Relaxed structures: CuHfNS

In CuHfNS, one S atom in 8 was replaced by P, Cl or Se. All runs used one cell of 32 atoms, in which the atoms and the lattice relaxed.

CuHfNS (R-3m), relaxed in r2SCAN (our DFT code):
{"group": "R-3m", "cell": {"a": 3.634, "c": 29.393}, "sites": [["Cu", "6c", 0, 0, 0.1907], ["Hf", "6c", 0, 0, 0.377], ["N", "6c", 0, 0, 0.3041], ["S", "6c", 0, 0, 0.1084]]}

CuHfNS (R-3m), relaxed in PBEsol (our DFT code):
{"group": "R-3m", "cell": {"a": 3.614, "c": 29.065}, "sites": [["Cu", "6c", 0, 0, 0.1912], ["Hf", "6c", 0, 0, 0.3773], ["N", "6c", 0, 0, 0.3039], ["S", "6c", 0, 0, 0.1086]]}

CuHfNS (R-3m), relaxed in BEEF-vdW (VASP):
{"group": "R-3m", "cell": {"a": 3.656, "c": 29.735}, "sites": [["Cu", "6c", 0, 0, 0.191], ["Hf", "6c", 0, 0, 0.3764], ["N", "6c", 0, 0, 0.3043], ["S", "6c", 0, 0, 0.1071]]}

CuHfNS (R-3m), relaxed in r2SCAN+SOC (our DFT code):
{"group": "R-3m", "cell": {"a": 3.632, "c": 29.396}, "sites": [["Cu", "6c", 0, 0, 0.1907], ["Hf", "6c", 0, 0, 0.3769], ["N", "6c", 0, 0, 0.3041], ["S", "6c", 0, 0, 0.1083]]}

CuHfNS (R-3m), relaxed in HSE06 (our DFT code):
{"group": "R-3m", "cell": {"a": 3.645, "c": 29.417}, "sites": [["Cu", "6c", 0, 0, 0.1914], ["Hf", "6c", 0, 0, 0.3767], ["N", "6c", 0, 0, 0.3043], ["S", "6c", 0, 0, 0.1078]]}

P substituting for S in CuHfNS (R-3m), 1 in 8, relaxed in r2SCAN (our DFT code):
{"group": "R3m", "cell": {"a": 7.263, "c": 29.536}, "sites": [["Cu", "3a", 0, 0, 0.1897], ["Cu", "3a", 0, 0, 0.8114], ["Cu", "9b", 0.1697, 0.3393, 0.5273], ["Cu", "9b", 0.1705, 0.3409, 0.1423], ["Hf", "3a", 0, 0, 0.3761], ["Hf", "3a", 0, 0, 0.624], ["Hf", "9b", 0.0028, 0.5014, 0.6229], ["Hf", "9b", 0.1667, 0.3334, 0.7103], ["N", "3a", 0, 0, 0.3034], ["N", "3a", 0, 0, 0.6961], ["N", "9b", 0.001, 0.5005, 0.6954], ["N", "9b", 0.0026, 0.5013, 0.3044], ["P", "3a", 0, 0, 0.8902], ["S", "3a", 0, 0, 0.1085], ["S", "9b", 0.0003, 0.5002, 0.8901], ["S", "9b", 0.1671, 0.3342, 0.4409]]}

P substituting for S in CuHfNS (R-3m), 1 in 8, relaxed in PBEsol (our DFT code):
{"group": "R3m", "cell": {"a": 7.221, "c": 29.213}, "sites": [["Cu", "3a", 0, 0, 0.3094], ["Cu", "3a", 0, 0, 0.6893], ["Cu", "9b", 0.0044, 0.5022, 0.3064], ["Cu", "9b", 0.0057, 0.5028, 0.6915], ["Hf", "3a", 0, 0, 0.1235], ["Hf", "3a", 0, 0, 0.8763], ["Hf", "9b", 0.0002, 0.5001, 0.1227], ["Hf", "9b", 0.1681, 0.3361, 0.2108], ["N", "3a", 0, 0, 0.1968], ["N", "3a", 0, 0, 0.8035], ["N", "9b", 0.1671, 0.3342, 0.1376], ["N", "9b", 0.1679, 0.3358, 0.5291], ["P", "3a", 0, 0, 0.6098], ["S", "3a", 0, 0, 0.3911], ["S", "9b", 0.0008, 0.5004, 0.392], ["S", "9b", 0.1668, 0.3335, 0.9433]]}

P substituting for S in CuHfNS (R-3m), 1 in 8, relaxed in BEEF-vdW (VASP):
{"group": "R3m", "cell": {"a": 7.304, "c": 29.942}, "sites": [["Cu", "3a", 0, 0, 0.3128], ["Cu", "3a", 0, 0, 0.6875], ["Cu", "9b", 0.0042, 0.5021, 0.3041], ["Cu", "9b", 0.0156, 0.5078, 0.6913], ["Hf", "3a", 0, 0, 0.1244], ["Hf", "3a", 0, 0, 0.8755], ["Hf", "9b", 0, 0.5, 0.1236], ["Hf", "9b", 0.168, 0.3361, 0.2098], ["N", "3a", 0, 0, 0.1964], ["N", "3a", 0, 0, 0.8044], ["N", "9b", 0.1673, 0.3346, 0.1383], ["N", "9b", 0.168, 0.336, 0.5289], ["P", "3a", 0, 0, 0.6086], ["S", "3a", 0, 0, 0.3928], ["S", "9b", 0.0029, 0.5014, 0.3944], ["S", "9b", 0.1687, 0.3374, 0.9421]]}

P substituting for S in CuHfNS (R-3m), 1 in 8, relaxed in r2SCAN+SOC (our DFT code):
{"group": "R3m", "cell": {"a": 7.259, "c": 29.54}, "sites": [["Cu", "3a", 0, 0, 0.1885], ["Cu", "3a", 0, 0, 0.8103], ["Cu", "9b", 0.006, 0.503, 0.806], ["Cu", "9b", 0.0076, 0.5038, 0.191], ["Hf", "3a", 0, 0, 0.3759], ["Hf", "3a", 0, 0, 0.6239], ["Hf", "9b", 0.0001, 0.5, 0.6231], ["Hf", "9b", 0.1681, 0.3362, 0.7104], ["N", "3a", 0, 0, 0.3039], ["N", "3a", 0, 0, 0.6966], ["N", "9b", 0.1672, 0.3343, 0.6379], ["N", "9b", 0.168, 0.336, 0.0289], ["P", "3a", 0, 0, 0.1098], ["S", "3a", 0, 0, 0.8916], ["S", "9b", 0.0009, 0.5004, 0.8925], ["S", "9b", 0.1669, 0.3337, 0.4432]]}

P substituting for S in CuHfNS (R-3m), 1 in 8, relaxed in HSE06 (our DFT code):
{"group": "R3m", "cell": {"a": 7.278, "c": 29.608}, "sites": [["Cu", "3a", 0, 0, 0.3096], ["Cu", "3a", 0, 0, 0.689], ["Cu", "9b", 0.0048, 0.5024, 0.3056], ["Cu", "9b", 0.0069, 0.5035, 0.6918], ["Hf", "3a", 0, 0, 0.1239], ["Hf", "3a", 0, 0, 0.8757], ["Hf", "9b", 0.1667, 0.3334, 0.4565], ["Hf", "9b", 0.168, 0.3359, 0.2101], ["N", "3a", 0, 0, 0.1964], ["N", "3a", 0, 0, 0.8041], ["N", "9b", 0.1672, 0.3344, 0.138], ["N", "9b", 0.1679, 0.3358, 0.5288], ["P", "3a", 0, 0, 0.6094], ["S", "3a", 0, 0, 0.3921], ["S", "9b", 0.0013, 0.5006, 0.3932], ["S", "9b", 0.1669, 0.3338, 0.9427]]}

Cl substituting for S in CuHfNS (R-3m), 1 in 8, relaxed in r2SCAN (our DFT code):
{"group": "R3m", "cell": {"a": 7.296, "c": 29.837}, "sites": [["Cl", "3a", 0, 0, 0.607], ["Cu", "3a", 0, 0, 0.3125], ["Cu", "3a", 0, 0, 0.6873], ["Cu", "9b", 0.1693, 0.3385, 0.0316], ["Cu", "9b", 0.2123, 0.4246, 0.6463], ["Hf", "3a", 0, 0, 0.1224], ["Hf", "3a", 0, 0, 0.875], ["Hf", "9b", 0.0034, 0.5017, 0.8736], ["Hf", "9b", 0.1668, 0.3335, 0.4571], ["N", "3a", 0, 0, 0.1938], ["N", "3a", 0, 0, 0.8036], ["N", "9b", 0.0015, 0.5007, 0.1951], ["N", "9b", 0.0023, 0.5011, 0.8027], ["S", "3a", 0, 0, 0.3923], ["S", "9b", 0.0098, 0.5049, 0.3902], ["S", "9b", 0.1724, 0.3448, 0.9388]]}

Cl substituting for S in CuHfNS (R-3m), 1 in 8, relaxed in PBEsol (our DFT code):
{"group": "R3m", "cell": {"a": 7.255, "c": 29.487}, "sites": [["Cl", "3a", 0, 0, 0.6059], ["Cu", "3a", 0, 0, 0.3134], ["Cu", "3a", 0, 0, 0.6847], ["Cu", "9b", 0.1677, 0.3354, 0.0331], ["Cu", "9b", 0.2119, 0.4239, 0.646], ["Hf", "3a", 0, 0, 0.1218], ["Hf", "3a", 0, 0, 0.8755], ["Hf", "9b", 0.0033, 0.5017, 0.8739], ["Hf", "9b", 0.1668, 0.3337, 0.4567], ["N", "3a", 0, 0, 0.1941], ["N", "3a", 0, 0, 0.8032], ["N", "9b", 0.0009, 0.5004, 0.1954], ["N", "9b", 0.0026, 0.5013, 0.8023], ["S", "3a", 0, 0, 0.3923], ["S", "9b", 0.0145, 0.5073, 0.3897], ["S", "9b", 0.1735, 0.3471, 0.9393]]}

Cl substituting for S in CuHfNS (R-3m), 1 in 8, relaxed in BEEF-vdW (VASP):
{"group": "R3m", "cell": {"a": 7.325, "c": 30.394}, "sites": [["Cl", "3a", 0, 0, 0.8943], ["Cu", "3a", 0, 0, 0.1866], ["Cu", "3a", 0, 0, 0.8139], ["Cu", "9b", 0.0013, 0.5007, 0.8005], ["Cu", "9b", 0.0928, 0.5464, 0.1877], ["Hf", "3a", 0, 0, 0.3775], ["Hf", "3a", 0, 0, 0.6251], ["Hf", "9b", 0.0012, 0.5006, 0.3756], ["Hf", "9b", 0.1689, 0.3377, 0.9603], ["N", "3a", 0, 0, 0.3071], ["N", "3a", 0, 0, 0.6956], ["N", "9b", 0.1674, 0.3347, 0.0304], ["N", "9b", 0.168, 0.3359, 0.6387], ["S", "3a", 0, 0, 0.1065], ["S", "9b", 0.0125, 0.5062, 0.8968], ["S", "9b", 0.1731, 0.3462, 0.441]]}

Cl substituting for S in CuHfNS (R-3m), 1 in 8, relaxed in r2SCAN+SOC (our DFT code):
{"group": "R3m", "cell": {"a": 7.291, "c": 29.841}, "sites": [["Cl", "3a", 0, 0, 0.6071], ["Cu", "3a", 0, 0, 0.3125], ["Cu", "3a", 0, 0, 0.6873], ["Cu", "9b", 0.1693, 0.3386, 0.0316], ["Cu", "9b", 0.212, 0.4241, 0.6463], ["Hf", "3a", 0, 0, 0.1224], ["Hf", "3a", 0, 0, 0.875], ["Hf", "9b", 0.0035, 0.5018, 0.8736], ["Hf", "9b", 0.1668, 0.3337, 0.4571], ["N", "3a", 0, 0, 0.1938], ["N", "3a", 0, 0, 0.8036], ["N", "9b", 0.0019, 0.501, 0.1951], ["N", "9b", 0.0019, 0.501, 0.8027], ["S", "3a", 0, 0, 0.3924], ["S", "9b", 0.0098, 0.5049, 0.3902], ["S", "9b", 0.1724, 0.3447, 0.9387]]}

Se substituting for S in CuHfNS (R-3m), 1 in 8, relaxed in r2SCAN (our DFT code):
{"group": "R3m", "cell": {"a": 7.282, "c": 29.585}, "sites": [["Cu", "3a", 0, 0, 0.3084], ["Cu", "3a", 0, 0, 0.692], ["Cu", "9b", 0.1695, 0.339, 0.0251], ["Cu", "9b", 0.1759, 0.3518, 0.6446], ["Hf", "3a", 0, 0, 0.1226], ["Hf", "3a", 0, 0, 0.8763], ["Hf", "9b", 0.0012, 0.5006, 0.876], ["Hf", "9b", 0.1667, 0.3335, 0.4564], ["N", "3a", 0, 0, 0.1951], ["N", "3a", 0, 0, 0.8038], ["N", "9b", 0.1667, 0.3334, 0.1371], ["N", "9b", 0.1669, 0.3338, 0.5285], ["S", "3a", 0, 0, 0.3918], ["S", "9b", 0.1672, 0.3344, 0.9409], ["S", "9b", 0.1674, 0.3347, 0.7252], ["Se", "3a", 0, 0, 0.609]]}

Se substituting for S in CuHfNS (R-3m), 1 in 8, relaxed in PBEsol (our DFT code):
{"group": "R3m", "cell": {"a": 7.241, "c": 29.264}, "sites": [["Cu", "3a", 0, 0, 0.1926], ["Cu", "3a", 0, 0, 0.8085], ["Cu", "9b", 0.1691, 0.3381, 0.5256], ["Cu", "9b", 0.1761, 0.3522, 0.1441], ["Hf", "3a", 0, 0, 0.3767], ["Hf", "3a", 0, 0, 0.6222], ["Hf", "9b", 0.0012, 0.5006, 0.3762], ["Hf", "9b", 0.1668, 0.3335, 0.956], ["N", "3a", 0, 0, 0.3036], ["N", "3a", 0, 0, 0.6953], ["N", "9b", 0.1667, 0.3334, 0.6367], ["N", "9b", 0.1669, 0.3337, 0.0288], ["S", "3a", 0, 0, 0.8915], ["S", "9b", 0.1674, 0.3347, 0.2249], ["S", "9b", 0.1676, 0.3351, 0.4411], ["Se", "3a", 0, 0, 0.1092]]}

Se substituting for S in CuHfNS (R-3m), 1 in 8, relaxed in BEEF-vdW (VASP):
{"group": "R3m", "cell": {"a": 7.322, "c": 29.978}, "sites": [["Cu", "3a", 0, 0, 0.1911], ["Cu", "3a", 0, 0, 0.8079], ["Cu", "9b", 0.1703, 0.3405, 0.5261], ["Cu", "9b", 0.178, 0.356, 0.1445], ["Hf", "3a", 0, 0, 0.3757], ["Hf", "3a", 0, 0, 0.6231], ["Hf", "9b", 0.0013, 0.5007, 0.3754], ["Hf", "9b", 0.1667, 0.3334, 0.9569], ["N", "3a", 0, 0, 0.304], ["N", "3a", 0, 0, 0.6948], ["N", "9b", 0.0001, 0.5, 0.3039], ["N", "9b", 0.1668, 0.3336, 0.0282], ["S", "3a", 0, 0, 0.8934], ["S", "9b", 0.167, 0.334, 0.2264], ["S", "9b", 0.1673, 0.3347, 0.4392], ["Se", "3a", 0, 0, 0.108]]}

Se substituting for S in CuHfNS (R-3m), 1 in 8, relaxed in r2SCAN+SOC (our DFT code):
{"group": "R3m", "cell": {"a": 7.278, "c": 29.588}, "sites": [["Cu", "3a", 0, 0, 0.1919], ["Cu", "3a", 0, 0, 0.8084], ["Cu", "9b", 0.1695, 0.3391, 0.5251], ["Cu", "9b", 0.176, 0.352, 0.1446], ["Hf", "3a", 0, 0, 0.3763], ["Hf", "3a", 0, 0, 0.6226], ["Hf", "9b", 0.0012, 0.5006, 0.376], ["Hf", "9b", 0.1667, 0.3335, 0.9564], ["N", "3a", 0, 0, 0.3038], ["N", "3a", 0, 0, 0.6951], ["N", "9b", 0.1667, 0.3334, 0.6371], ["N", "9b", 0.1669, 0.3338, 0.0285], ["S", "3a", 0, 0, 0.8919], ["S", "9b", 0.1672, 0.3344, 0.4408], ["S", "9b", 0.1673, 0.3347, 0.2252], ["Se", "3a", 0, 0, 0.1089]]}

Se substituting for S in CuHfNS (R-3m), 1 in 8, relaxed in HSE06 (our DFT code):
{"group": "R3m", "cell": {"a": 7.304, "c": 29.609}, "sites": [["Cu", "3a", 0, 0, 0.1924], ["Cu", "3a", 0, 0, 0.8078], ["Cu", "9b", 0.1693, 0.3385, 0.5258], ["Cu", "9b", 0.1756, 0.3512, 0.1438], ["Hf", "3a", 0, 0, 0.3761], ["Hf", "3a", 0, 0, 0.6228], ["Hf", "9b", 0.0011, 0.5006, 0.3758], ["Hf", "9b", 0.1667, 0.3334, 0.9566], ["N", "3a", 0, 0, 0.304], ["N", "3a", 0, 0, 0.695], ["N", "9b", 0.1667, 0.3334, 0.6372], ["N", "9b", 0.1669, 0.3337, 0.0284], ["S", "3a", 0, 0, 0.8924], ["S", "9b", 0.1673, 0.3346, 0.4402], ["S", "9b", 0.1674, 0.3348, 0.2258], ["Se", "3a", 0, 0, 0.1086]]}
